Computed properties of Ca2Mg4Pd3Pt (Amm2)

Ca2Mg4Pd3Pt was built from CaMg2Pt2 (I4/mmm) by replacing 75% of the Pt by Pd in an ordered pattern.

The geometry is from r2SCAN (500 eV cutoff) under symmetry constraints. Values from PBEsol and the machine-learned potential PET-OMat-S follow a separate relaxation.

Computing times, on virtual CPUs of a shared Intel Xeon server
Method | k-points | One run
r2SCAN | 6×6×6 | 2.4 min on 4 CPUs
PBEsol | 6×6×6 | 2.8 min on 2 CPUs
r2SCAN+SOC | 6×6×6 | 5.7 min on 4 CPUs
PET-OMat-S | n/a | under 1 s on 1 CPU
One run is the wall time to compute the 10-atom cell from scratch, at fixed geometry with those k-points, plus any analysis of its bands, orbitals and charges, which differs between methods.

The density of states is a broadened average over interpolated bands, and can be 20% or more from the value at the Fermi level itself.

data_Ca2Mg4Pd3Pt
_symmetry_space_group_name_H-M 'Amm2'
_symmetry_Int_Tables_number 38
_cell_length_a 5.911
_cell_length_b 5.91
_cell_length_c 11.861
_cell_angle_alpha 90
_cell_angle_beta 90
_cell_angle_gamma 90
loop_
_atom_site_label
_atom_site_fract_x
_atom_site_fract_y
_atom_site_fract_z
Mg1 0.249 0.2486 0.2508
Ca1 0 0 0.9971
Ca2 0.5 0 0.4986
Pd1 0 0 0.6109
Pd2 0.5 0 0.1102
Pd3 0.5 0 0.8895
Pt1 0 0 0.3904

At 0 K, r2SCAN finds no imaginary vibration at the zone centre.

Property | r2SCAN | PBEsol | PET-OMat-S
Formation energy (eV/atom) | −0.645 | −0.581 | −0.639
Volume per atom (Å³) | 20.72 | 20.41 | 21.27
Bulk modulus (GPa) | n/a | 69 | 62
Density of states within 0.4 eV of E_F (states/eV per atom) | 0.35 | 0.36 | n/a
Shear modulus (GPa) | n/a | 24 | 21
Debye temperature from elasticity (K) | n/a | 252 | 236

It has no band gap in r2SCAN.